Trigonal KAg2SbCl6 from first principles

This crystal was built from KCu2BiCl6 (R-3) by replacing Cu by Ag, then replacing Bi by Sb.

How was it computed?
Structure relaxed by r2SCAN in our DFT code. Also run on that structure: the hybrid HSE06 (VASP). Relaxed separately: PBEsol (our DFT code) and the machine-learned potential PET-MAD-S 1.6.

Computing times, on virtual CPUs of a shared AMD EPYC server
Method | k-points | One run
r2SCAN (our DFT code) | 5×5×5 | 70 s on 1 CPU
PBEsol (our DFT code) | 5×5×5 | 40 s on 1 CPU
MS2 (VASP) | 5×5×5 | not given
HSE06 (VASP) | 3×3×3 | not given
r2SCAN0 (our DFT code) | 3×3×3 | 54 s on 2 CPUs
HSE06+BSE (VASP) | 4×4×4 | not given
PET-MAD-S 1.6 | n/a | under 1 s on 1 CPU
One run is the wall time to compute the 10-atom cell from scratch, at fixed geometry with those k-points, plus any analysis of its bands, orbitals and charges, which differs between methods. The time of a method with +BSE in its name includes its semilocal bands and screening, but not the run whose gap it borrows.

A machine-learned potential finds that this structure, once disturbed, distorts and gains at least 5 meV per atom. Spin-orbit coupling is left out of the properties listed below, though the crystal holds Sb.

Where are the atoms?
The crystal is trigonal, R-3 (No. 148, hexagonal axes), with a = 6.887 Å, c = 22.176 Å. Its sites are Cl 18f (0.0059, 0.3511, 0.2341); K 3a (0, 0, 0); Ag 6c (0, 0, 0.1771); Sb 3b (0, 0, 1/2). Sb has 6 Cl at 2.67 Å.

What does the calculation predict?
Property | r2SCAN | HSE06 | PBEsol | PET-MAD-S 1.6
Band gap (eV) | 3.50 | 4.18 | 2.91 | n/a
Formation energy (eV/atom) | −1.104 | n/a | −0.948 | −1.114
Volume per atom (Å³) | 30.36 | n/a | 29.57 | 30.33
Mean static permittivity | 15.5 | n/a | 14.3 | n/a
Bulk modulus (GPa) | n/a | n/a | 15 | 15
Harmonic-mean electron mass (m_e) | 1.036 | n/a | 0.876 | n/a

In r2SCAN the valence edge is mainly Cl p and Ag d; the conduction edge is mainly Sb p and Cl p. SCAN+rVV10 in the program VASP has no result, as its relaxation didn't settle in 14 steps. Excitons were added by the Bethe-Salpeter equation (HSE06+BSE, in VASP), on PBEsol bands moved rigidly to the gap of HSE06. In tests, such excitons' binding energies lay up to 35% above those of published calculations. The ions are held still. In a polar crystal their screening weakens the real binding, at times severalfold if it is well under 1 eV. The equation's k-mesh and limited bands can put its refractive index 5% off, or 10% near the absorption edge. HSE06's gap is often 1 to 3 eV too narrow in a wide-gap crystal, and about 1 eV in a thin film, which puts the excitons too low by as much, and an index up to 15% too high. In HSE06+BSE, the lowest direct exciton's binding energy is 1.00 eV, the lowest bright exciton's energy is 3.21 eV and the mean refractive index at 589 nm is 2.10. The binding energy counts from the smallest direct gap, and that exciton is bright.

What is known of its stability?
At 0 K, r2SCAN finds no imaginary vibration at the zone centre.